Relaxed structures: BaS

In BaS, every S atom was replaced by O, Se or Te. Each began in the structure of BaS, and the atoms and the lattice relaxed within its symmetry.

BaO (Fm-3m), relaxed in LDA (VASP):
{"group": "Fm-3m", "cell": {"a": 5.482}, "sites": [["Ba", "4a", 0, 0, 0], ["O", "4b", 0, 0, 0.5]]}

BaSe (Fm-3m), relaxed in LDA (VASP):
{"group": "Fm-3m", "cell": {"a": 6.517}, "sites": [["Ba", "4a", 0, 0, 0], ["Se", "4b", 0, 0, 0.5]]}

BaTe (Fm-3m), relaxed in LDA (VASP):
{"group": "Fm-3m", "cell": {"a": 6.901}, "sites": [["Ba", "4a", 0, 0, 0], ["Te", "4b", 0, 0, 0.5]]}

BaSe (Fm-3m), held on the lattice of BaS, relaxed in LDA (VASP):
{"group": "Fm-3m", "cell": {"a": 6.306}, "sites": [["Ba", "4a", 0, 0, 0], ["Se", "4b", 0, 0, 0.5]]}
